LiAgHgSiTe4 (Pc)

This crystal was built from Cu2HgSiSe4 (Pmn21) by replacing Cu by Li, then replacing 50% of the Li by Ag in an ordered pattern, then replacing Se by Te.

Method
We optimised the atoms and lattice with plane-wave PBEsol in GPAW, keeping the symmetry. We then ran the hybrid HSE06 (VASP) on the result. For comparison we relaxed it with the machine-learned potential SevenNet-l3i5.

Computing times, on virtual CPUs of a shared AMD EPYC server
Method | k-points | One run
PBEsol (GPAW) | 3×4×4 | 3.2 min on 8 CPUs
r2SCAN (VASP) | 3×4×4 | not given
TASK (VASP) | 3×4×4 | not given
HSE06 (VASP) | 2×2×2 | not given
M11 (VASP) | 2×2×2 | not given
SevenNet-l3i5 | n/a | under 1 s on 1 CPU
One run is the wall time to compute the 16-atom cell from scratch, at fixed geometry with those k-points, plus any analysis of its bands, orbitals and charges, which differs between methods.

Spin-orbit coupling is left out of the properties listed below, though the crystal holds Hg and Te.

Structure
The crystal is monoclinic (Pc). Its primitive cell in POSCAR format:
LiAgHgSiTe4
1.0
8.6772 0 -0.0195
0 7.6361 0
-0.0163 0 7.2791
Si Ag Li Te Hg
2 2 2 8 2
Direct
0.0007 0.672 0.5084
0.5007 0.328 0.0084
0.2523 0.82 0.9964
0.7523 0.18 0.4964
0.2434 0.175 0.4962
0.7434 0.825 0.9962
0.995 0.6911 0.1612
0.495 0.3089 0.6612
0.0024 0.3609 0.6199
0.5024 0.6391 0.1199
0.235 0.8369 0.6234
0.2682 0.1613 0.124
0.7682 0.8387 0.624
0.735 0.1631 0.1234
0.0029 0.355 0.0091
0.5029 0.645 0.5091

Properties
Property | PBEsol | HSE06 | SevenNet-l3i5
Band gap (eV) | 0.55 | 1.32 | n/a
Formation energy (eV/atom) | −0.250 | n/a | −0.308
Volume per atom (Å³) | 30.14 | n/a | 31.93
Bulk modulus (GPa) | n/a | n/a | 28

In PBEsol the gap is direct; the valence edge is mainly Te p; the conduction edge is mainly Te s, Hg s and Te p. M11 typically makes a semiconductor's gap 4.2 eV too wide. The hybrid M11 in the program VASP disagrees on the band gap, giving 5.28 eV.

Stability
At 0 K, SevenNet-l3i5 finds no imaginary vibration at the zone centre.